Relaxed structures: Zr3Si3N8

In Zr3Si3N8, one N atom in 16 (next to 3 Zr) was replaced by O or Ge. All runs used one cell of 28 atoms, in which the atoms and the lattice relaxed.

O substituting for N (next to 3 Zr) in Zr3Si3N8 (R3), 1 in 16, spin-polarized, relaxed in r2SCAN (VASP):
{"group": "R3", "cell": {"a": 9.247, "c": 13.406}, "sites": [["N", "3a", 0, 0, 0.0424], ["N", "3a", 0, 0, 0.538], ["N", "3a", 0, 0, 0.7461], ["N", "9b", 0.0019, 0.5432, 0.4698], ["N", "9b", 0.0107, 0.5437, 0.9681], ["N", "9b", 0.1098, 0.356, 0.1005], ["N", "9b", 0.1107, 0.3584, 0.6006], ["O", "3a", 0, 0, 0.2485], ["Si", "9b", 0.171, 0.4482, 0.2202], ["Si", "9b", 0.1723, 0.4491, 0.7205], ["Zr", "9b", 0.2069, 0.7807, 0.4473], ["Zr", "9b", 0.2115, 0.4231, 0.948]]}

O substituting for N (next to 3 Zr) in Zr3Si3N8 (R3), 1 in 16, spin-polarized, relaxed in PBE (VASP):
{"group": "R3", "cell": {"a": 9.302, "c": 13.465}, "sites": [["N", "3a", 0, 0, 0.0425], ["N", "3a", 0, 0, 0.5377], ["N", "3a", 0, 0, 0.7464], ["N", "9b", 0.0021, 0.5434, 0.4702], ["N", "9b", 0.0107, 0.5439, 0.9685], ["N", "9b", 0.11, 0.3564, 0.0999], ["N", "9b", 0.1108, 0.3592, 0.6], ["O", "3a", 0, 0, 0.2492], ["Si", "9b", 0.1707, 0.4481, 0.2201], ["Si", "9b", 0.1721, 0.449, 0.7204], ["Zr", "9b", 0.2065, 0.7799, 0.4473], ["Zr", "9b", 0.2112, 0.7878, 0.9482]]}

Ge substituting for N (next to 3 Zr) in Zr3Si3N8 (R3), 1 in 16, spin-polarized, relaxed in PBE (VASP):
{"group": "R3", "cell": {"a": 9.531, "c": 13.464}, "sites": [["Ge", "3a", 0, 0, 0.2134], ["N", "3a", 0, 0, 0.0517], ["N", "3a", 0, 0, 0.5363], ["N", "3a", 0, 0, 0.7512], ["N", "9b", 0.0135, 0.5524, 0.4677], ["N", "9b", 0.1031, 0.3611, 0.0996], ["N", "9b", 0.12, 0.3623, 0.6012], ["N", "9b", 0.1364, 0.7806, 0.3019], ["Si", "9b", 0.1644, 0.4391, 0.725], ["Si", "9b", 0.1661, 0.4553, 0.219], ["Zr", "9b", 0.1509, 0.7632, 0.9537], ["Zr", "9b", 0.2146, 0.4334, 0.4477]]}
